Relaxed structures: RbCoF3

In RbCoF3, every Co atom was replaced by Mg, Ca, Cd or Hg. Each began in the structure of RbCoF3, and the atoms and the lattice relaxed within its symmetry.

RbCaF3 (Pm-3m), relaxed in r2SCAN (VASP):
{"group": "Pm-3m", "cell": {"a": 4.459}, "sites": [["Ca", "1b", 0.5, 0.5, 0.5], ["F", "3c", 0, 0.5, 0.5], ["Rb", "1a", 0, 0, 0]]}

RbCaF3 (Pm-3m), relaxed in PBEsol (VASP):
{"group": "Pm-3m", "cell": {"a": 4.441}, "sites": [["Ca", "1b", 0.5, 0.5, 0.5], ["F", "3c", 0, 0.5, 0.5], ["Rb", "1a", 0, 0, 0]]}

RbHgF3 (Pm-3m), unstable to distortion according to a learned potential, relaxed in r2SCAN (VASP):
{"group": "Pm-3m", "cell": {"a": 4.552}, "sites": [["F", "3c", 0, 0.5, 0.5], ["Hg", "1b", 0.5, 0.5, 0.5], ["Rb", "1a", 0, 0, 0]]}

RbHgF3 (Pm-3m), unstable to distortion according to a learned potential, relaxed in PBEsol (VASP):
{"group": "Pm-3m", "cell": {"a": 4.543}, "sites": [["F", "3c", 0, 0.5, 0.5], ["Hg", "1b", 0.5, 0.5, 0.5], ["Rb", "1a", 0, 0, 0]]}

RbCdF3 (P4/mmm), held on the lattice of RbCoF3, relaxed in r2SCAN (VASP):
{"group": "P4/mmm", "cell": {"a": 4.08, "c": 4.124}, "sites": [["Cd", "1d", 0.5, 0.5, 0.5], ["F", "1c", 0.5, 0.5, 0], ["F", "2e", 0, 0.5, 0.5], ["Rb", "1a", 0, 0, 0]]}

RbCdF3 (P4/mmm), held on the lattice of RbCoF3, relaxed in PBEsol (VASP):
{"group": "P4/mmm", "cell": {"a": 4.058, "c": 4.114}, "sites": [["Cd", "1d", 0.5, 0.5, 0.5], ["F", "1c", 0.5, 0.5, 0], ["F", "2e", 0, 0.5, 0.5], ["Rb", "1a", 0, 0, 0]]}
